Computed properties of SnPb2O6 (C2/m)

SnPb2O6 was derived from GeSi2O6 (C2; itself made from SiO2 by substitution) by replacing Ge by Sn, then replacing Si by Pb.

How was it computed?
PBEsol: plane-wave DFT (VASP), gave the structure
mBJ: DFT with a model potential (VASP), at the PBEsol geometry
SevenNet-0: machine-learned potential, relaxed for itself

Computing times, on virtual CPUs of a shared server
Method | k-points | One run
PBEsol (VASP) | 5×5×4 | 2.4 min on 1 CPU
mBJ (VASP) | 5×5×4 | 10 min on 1 CPU
SevenNet-0 | n/a | under 1 s on 1 CPU
One run is the wall time to compute the 9-atom cell from scratch, at fixed geometry with those k-points, plus any analysis of its bands, orbitals and charges, which differs between methods.

An atom moved by 0.9 Å as the cell relaxed, so its bonds may not be those that it was built with. The cell's proportions changed by 99% as it relaxed. Spin-orbit coupling is left out of the properties listed below, though the crystal holds Pb.

Where are the atoms?
data_SnPb2O6
_symmetry_space_group_name_H-M 'C2/m'
_symmetry_Int_Tables_number 12
_cell_length_a 12.484
_cell_length_b 3.435
_cell_length_c 5.62
_cell_angle_alpha 90
_cell_angle_beta 106.45
_cell_angle_gamma 90
loop_
_atom_site_label
_atom_site_fract_x
_atom_site_fract_y
_atom_site_fract_z
O1 0.3344 0 0.005
O2 0.0002 0 0.734
O3 0.3339 0 0.498
Pb1 0.1694 0 0.2086
Sn1 0 0.5 0.5

Sn has 6 O at 2.07 to 2.16 Å; Pb has 7 O at 2.09 to 2.62 Å.

What does the calculation predict?
Property | Method and value
Band gap (eV) | PBEsol gives 0.00, mBJ gives 0.87
Formation energy (eV/atom) | PBEsol gives −1.101, SevenNet-0 gives −1.039
Volume per atom (Å³) | PBEsol gives 12.84, SevenNet-0 gives 13.61
Bulk modulus (GPa) | SevenNet-0 gives 78
Harmonic-mean electron mass (m_e) | mBJ gives 0.204
Highest TO phonon at Γ (cm⁻¹) | PBEsol gives 611, SevenNet-0 gives 561

It has no band gap in PBEsol.

What is known of its stability?
At 0 K, PBEsol finds no imaginary vibration at the zone centre.